Relaxed structures: TaWMo2C4

Hydrostatic pressure was applied to TaWMo2C4. The atoms and the lattice relaxed at each pressure.

TaWMo2C4 (P3m1), at 1.5 GPa, relaxed in r2SCAN (VASP):
{"group": "P3m1", "cell": {"a": 2.94, "c": 11.356}, "sites": [["C", "1b", "1/3", "2/3", 0.1234], ["C", "1b", "1/3", "2/3", 0.3679], ["C", "1b", "1/3", "2/3", 0.6315], ["C", "1b", "1/3", "2/3", 0.8772], ["Mo", "1a", 0, 0, 0.0005], ["Mo", "1a", 0, 0, 0.248], ["Ta", "1a", 0, 0, 0.4995], ["W", "1a", 0, 0, 0.752]]}

TaWMo2C4 (P3m1), at 1.5 GPa, relaxed in PBEsol (GPAW):
{"group": "P3m1", "cell": {"a": 2.917, "c": 11.301}, "sites": [["C", "1b", "1/3", "2/3", 0.1235], ["C", "1b", "1/3", "2/3", 0.3676], ["C", "1b", "1/3", "2/3", 0.6315], ["C", "1b", "1/3", "2/3", 0.8774], ["Mo", "1a", 0, 0, 0.0006], ["Mo", "1a", 0, 0, 0.2478], ["Ta", "1a", 0, 0, 0.4994], ["W", "1a", 0, 0, 0.7523]]}

TaWMo2C4 (P3m1), at 3 GPa, relaxed in r2SCAN (VASP):
{"group": "P3m1", "cell": {"a": 2.936, "c": 11.343}, "sites": [["C", "1b", "1/3", "2/3", 0.1234], ["C", "1b", "1/3", "2/3", 0.3679], ["C", "1b", "1/3", "2/3", 0.6315], ["C", "1b", "1/3", "2/3", 0.8772], ["Mo", "1a", 0, 0, 0.0005], ["Mo", "1a", 0, 0, 0.248], ["Ta", "1a", 0, 0, 0.4995], ["W", "1a", 0, 0, 0.752]]}

TaWMo2C4 (P3m1), at 3 GPa, relaxed in PBEsol (GPAW):
{"group": "P3m1", "cell": {"a": 2.913, "c": 11.289}, "sites": [["C", "1b", "1/3", "2/3", 0.1235], ["C", "1b", "1/3", "2/3", 0.3676], ["C", "1b", "1/3", "2/3", 0.6315], ["C", "1b", "1/3", "2/3", 0.8774], ["Mo", "1a", 0, 0, 0.0006], ["Mo", "1a", 0, 0, 0.2478], ["Ta", "1a", 0, 0, 0.4994], ["W", "1a", 0, 0, 0.7523]]}

TaWMo2C4 (P3m1), at 4.5 GPa, relaxed in r2SCAN (VASP):
{"group": "P3m1", "cell": {"a": 2.931, "c": 11.331}, "sites": [["C", "1b", "1/3", "2/3", 0.1234], ["C", "1b", "1/3", "2/3", 0.3679], ["C", "1b", "1/3", "2/3", 0.6314], ["C", "1b", "1/3", "2/3", 0.8772], ["Mo", "1a", 0, 0, 0.0005], ["Mo", "1a", 0, 0, 0.248], ["Ta", "1a", 0, 0, 0.4995], ["W", "1a", 0, 0, 0.752]]}

TaWMo2C4 (P3m1), at 4.5 GPa, relaxed in PBEsol (GPAW):
{"group": "P3m1", "cell": {"a": 2.909, "c": 11.277}, "sites": [["C", "1b", "1/3", "2/3", 0.1235], ["C", "1b", "1/3", "2/3", 0.3676], ["C", "1b", "1/3", "2/3", 0.6314], ["C", "1b", "1/3", "2/3", 0.8775], ["Mo", "1a", 0, 0, 0.0006], ["Mo", "1a", 0, 0, 0.2478], ["Ta", "1a", 0, 0, 0.4994], ["W", "1a", 0, 0, 0.7523]]}
